Relaxed structures: MgZnO2

In MgZnO2, one O atom in 18 (next to 3 Mg and 1 Zn) was replaced by N, P or Cl. All runs used one cell of 36 atoms, in which the atoms and the lattice relaxed.

MgZnO2 (P3m1), relaxed in r2SCAN+D4:
{"group": "P3m1", "cell": {"a": 3.254, "c": 5.11}, "sites": [["Mg", "1a", 0, 0, 0.5063], ["O", "1a", 0, 0, 0.1192], ["O", "1b", "1/3", "2/3", 0.6136], ["Zn", "1b", "1/3", "2/3", 0.0002]]}

N substituting for O (next to 3 Mg and 1 Zn) in MgZnO2 (P3m1), 1 in 18, spin-polarized, relaxed in r2SCAN:
{"group": "R3m", "cell": {"a": 9.85, "c": 15.247}, "sites": [["Mg", "9b", 0.2187, 0.4375, 0.941], ["Mg", "9b", 0.2218, 0.1109, 0.943], ["Mg", "9b", 0.222, 0.111, 0.6073], ["N", "3a", 0, 0, 0.2421], ["O", "3a", 0, 0, 0.5715], ["O", "3a", 0, 0, 0.9081], ["O", "9b", 0.2212, 0.1106, 0.0739], ["O", "9b", 0.2213, 0.1106, 0.7378], ["O", "9b", 0.2213, 0.4426, 0.0719], ["O", "18c", 0.0037, 0.3337, 0.5737], ["Zn", "3a", 0, 0, 0.1099], ["Zn", "3a", 0, 0, 0.441], ["Zn", "3a", 0, 0, 0.7775], ["Zn", "18c", 0.0016, 0.3334, 0.4442]]}

P substituting for O (next to 3 Mg and 1 Zn) in MgZnO2 (P3m1), 1 in 18, spin-polarized, relaxed in r2SCAN:
{"group": "R3m", "cell": {"a": 9.883, "c": 15.702}, "sites": [["Mg", "9b", 0.204, 0.4081, 0.958], ["Mg", "9b", 0.2212, 0.4423, 0.2744], ["Mg", "9b", 0.222, 0.444, 0.6028], ["O", "3a", 0, 0, 0.5736], ["O", "3a", 0, 0, 0.9024], ["O", "9b", 0.2185, 0.4369, 0.0816], ["O", "9b", 0.2194, 0.4388, 0.7277], ["O", "9b", 0.2215, 0.443, 0.404], ["O", "18c", 0.0038, 0.3358, 0.5726], ["P", "3a", 0, 0, 0.2338], ["Zn", "3a", 0, 0, 0.0929], ["Zn", "3a", 0, 0, 0.4448], ["Zn", "3a", 0, 0, 0.7727], ["Zn", "18c", 0.0074, 0.3335, 0.7801]]}

Cl substituting for O (next to 3 Mg and 1 Zn) in MgZnO2 (P3m1), 1 in 18, relaxed in r2SCAN:
{"group": "R3m", "cell": {"a": 9.92, "c": 15.629}, "sites": [["Cl", "3a", 0, 0, 0.8994], ["Mg", "9b", 0.2042, 0.4085, 0.6208], ["Mg", "9b", 0.2196, 0.4391, 0.2702], ["Mg", "9b", 0.222, 0.111, 0.2776], ["O", "3a", 0, 0, 0.2427], ["O", "3a", 0, 0, 0.5759], ["O", "9b", 0.2201, 0.4401, 0.3982], ["O", "9b", 0.2214, 0.4429, 0.7435], ["O", "9b", 0.222, 0.444, 0.0732], ["O", "18c", 0.0011, 0.3342, 0.9064], ["Zn", "3a", 0, 0, 0.1151], ["Zn", "3a", 0, 0, 0.4435], ["Zn", "3a", 0, 0, 0.7428], ["Zn", "18c", 0.0002, 0.3364, 0.1122]]}
